Relaxed structures: TaWS4

One point defect at a time was put into a sheet of TaWS4: W vacancy; W-on-Ta antisite. The perfect cell has 36 atoms. Its lattice was held, and the atoms relaxed.

A sheet of TaWS4, relaxed in LDA (Quantum ESPRESSO):
36
Lattice="9.6271 5.5685 0 -9.6271 5.5685 0 0 0 16.1466" pbc="T T F"
S -1.605 1.878 6.519
S 1.605 1.878 6.519
S -6.418 4.615 6.541
S -3.209 4.615 6.541
S 0 4.615 6.541
S 3.209 4.615 6.541
S 6.418 4.615 6.541
S -4.814 7.446 6.519
S -1.605 7.446 6.519
S 1.605 7.446 6.519
S 4.814 7.446 6.519
S 0 10.184 6.541
Ta 0 0.946 8.073
W -4.814 3.7 8.073
W -1.605 3.7 8.073
W 1.605 3.7 8.073
W 4.814 3.7 8.073
Ta -6.418 6.515 8.073
Ta -3.209 6.515 8.073
Ta 0 6.515 8.073
Ta 3.209 6.515 8.073
Ta 6.418 6.515 8.073
W -1.605 9.268 8.073
W 1.605 9.268 8.073
S -1.605 1.878 9.628
S 1.605 1.878 9.628
S -6.418 4.615 9.605
S -3.209 4.615 9.605
S 0 4.615 9.605
S 3.209 4.615 9.605
S 6.418 4.615 9.605
S -4.814 7.446 9.628
S -1.605 7.446 9.628
S 1.605 7.446 9.628
S 4.814 7.446 9.628
S 0 10.184 9.605

A neutral W vacancy in a sheet of TaWS4, 36-atom cell, relaxed in LDA (Quantum ESPRESSO):
35
Lattice="9.6271 5.5685 0 -9.6271 5.5685 0 0 0 16.1466" pbc="T T F"
S 1.605 1.713 6.373
S -1.553 1.922 6.541
S -3.234 4.644 6.53
S 6.443 4.644 6.53
S -1.636 7.438 6.488
S 1.605 7.44 6.534
S 4.845 7.438 6.488
S -4.865 7.49 6.541
S -6.381 4.602 6.552
S 0.041 4.61 6.631
S 3.168 4.61 6.631
S -0.037 10.17 6.552
Ta 0.133 0.947 8.073
W -4.801 3.67 8.073
W -1.637 3.742 8.073
W 4.846 3.742 8.073
Ta -6.551 6.515 8.073
Ta -3.226 6.539 8.073
Ta -0.043 6.536 8.073
Ta 3.252 6.536 8.073
Ta 6.435 6.539 8.073
W -1.617 9.238 8.073
W 1.605 9.307 8.073
S 0.041 4.61 9.516
S 3.168 4.61 9.516
S -1.553 1.922 9.606
S -6.381 4.602 9.595
S -3.234 4.644 9.616
S 6.443 4.644 9.616
S 1.605 7.44 9.612
S -4.865 7.49 9.606
S -0.037 10.17 9.595
S -1.636 7.438 9.658
S 4.845 7.438 9.658
S 1.605 1.713 9.774

A neutral W-on-Ta antisite in a sheet of TaWS4, 36-atom cell, relaxed in LDA (Quantum ESPRESSO):
36
Lattice="9.6271 5.5685 0 -9.6271 5.5685 0 0 0 16.1466" pbc="T T F"
S -1.566 1.856 6.523
S 1.566 1.856 6.523
S -6.41 4.614 6.536
S -3.195 4.606 6.547
S 0 4.619 6.543
S 3.195 4.606 6.547
S 6.41 4.614 6.536
S -4.833 7.437 6.524
S 4.833 7.437 6.524
S -1.605 7.469 6.524
S 1.605 7.469 6.524
S 0 10.224 6.541
W 0 0.926 8.073
W -4.8 3.691 8.073
W -1.587 3.683 8.073
W 1.587 3.683 8.073
W 4.8 3.691 8.073
Ta -6.454 6.495 8.073
Ta -3.214 6.521 8.073
Ta 0 6.529 8.073
Ta 3.214 6.521 8.073
Ta 6.454 6.495 8.073
W -1.602 9.302 8.073
W 1.602 9.302 8.073
S -1.566 1.856 9.623
S 1.566 1.856 9.623
S -6.41 4.614 9.611
S -3.195 4.606 9.6
S 0 4.619 9.604
S 3.195 4.606 9.6
S 6.41 4.614 9.611
S -4.833 7.437 9.622
S 4.833 7.437 9.622
S -1.605 7.469 9.622
S 1.605 7.469 9.622
S 0 10.224 9.605
